Relaxed structures: CaYPt4In2

One point defect at a time was put into CaYPt4In2: In-on-Y antisite; Ca interstitial. The perfect cell has 32 atoms. Its lattice was held, and the atoms relaxed.

A neutral In-on-Y antisite in CaYPt4In2 (P-6m2), 32-atom cell, relaxed in r2SCAN:
{"group": "P-6m2", "cell": {"a": 9.105, "c": 9.038}, "sites": [["Ca", "1c", "1/3", "2/3", 0], ["Ca", "3j", 0.3344, 0.1672, 0], ["In", "1f", "2/3", "1/3", 0.5], ["In", "2g", 0, 0, 0.2489], ["In", "6n", 0.0025, 0.5013, 0.2428], ["Pt", "2h", "1/3", "2/3", 0.3449], ["Pt", "2i", "2/3", "1/3", 0.1683], ["Pt", "6n", 0.166, 0.3321, 0.1644], ["Pt", "6n", 0.34, 0.17, 0.3452], ["Y", "3k", 0.1657, 0.3315, 0.5]]}

A neutral In-on-Y antisite in CaYPt4In2 (P-6m2), 32-atom cell, relaxed in PBEsol:
{"group": "P-6m2", "cell": {"a": 9.073, "c": 8.896}, "sites": [["Ca", "1c", "1/3", "2/3", 0], ["Ca", "3j", 0.3344, 0.1672, 0], ["In", "1f", "2/3", "1/3", 0.5], ["In", "2g", 0, 0, 0.2497], ["In", "6n", 0.0025, 0.5013, 0.2425], ["Pt", "2h", "1/3", "2/3", 0.3442], ["Pt", "2i", "2/3", "1/3", 0.168], ["Pt", "6n", 0.166, 0.3319, 0.1639], ["Pt", "6n", 0.3394, 0.1697, 0.3441], ["Y", "3k", 0.1658, 0.3315, 0.5]]}

A neutral Ca interstitial in CaYPt4In2 (P-6m2), 32-atom cell, relaxed in r2SCAN:
{"group": "P3m1", "cell": {"a": 9.105, "c": 9.038}, "sites": [["Ca", "1a", 0, 0, 0.6676], ["Ca", "1b", "1/3", "2/3", 0.9914], ["Ca", "3d", 0.3721, 0.186, 0.9958], ["In", "1a", 0, 0, 0.2981], ["In", "1a", 0, 0, 0.9865], ["In", "3d", 0.0056, 0.5028, 0.2351], ["In", "3d", 0.0073, 0.5036, 0.7507], ["Pt", "1b", "1/3", "2/3", 0.322], ["Pt", "1b", "1/3", "2/3", 0.6574], ["Pt", "1c", "2/3", "1/3", 0.1882], ["Pt", "1c", "2/3", "1/3", 0.8136], ["Pt", "3d", 0.1592, 0.3184, 0.1516], ["Pt", "3d", 0.1599, 0.3197, 0.8312], ["Pt", "3d", 0.3358, 0.1679, 0.3427], ["Pt", "3d", 0.3469, 0.1734, 0.6491], ["Y", "1c", "2/3", "1/3", 0.4965], ["Y", "3d", 0.1775, 0.3549, 0.4886]]}

A neutral Ca interstitial in CaYPt4In2 (P-6m2), 32-atom cell, relaxed in PBEsol:
{"group": "P3m1", "cell": {"a": 9.073, "c": 8.896}, "sites": [["Ca", "1a", 0, 0, 0.991], ["Ca", "1c", "2/3", "1/3", 0.6643], ["Ca", "3d", 0.0368, 0.5184, 0.996], ["In", "1c", "2/3", "1/3", 0.2999], ["In", "1c", "2/3", "1/3", 0.9852], ["In", "3d", 0.1632, 0.3265, 0.7509], ["In", "3d", 0.1641, 0.3281, 0.2352], ["Pt", "1a", 0, 0, 0.3226], ["Pt", "1a", 0, 0, 0.6564], ["Pt", "1b", "1/3", "2/3", 0.1849], ["Pt", "1b", "1/3", "2/3", 0.8173], ["Pt", "3d", 0.003, 0.5015, 0.3418], ["Pt", "3d", 0.0125, 0.5063, 0.6509], ["Pt", "3d", 0.3475, 0.1738, 0.8299], ["Pt", "3d", 0.3482, 0.1741, 0.152], ["Y", "1b", "1/3", "2/3", 0.4972], ["Y", "3d", 0.3123, 0.1562, 0.4888]]}
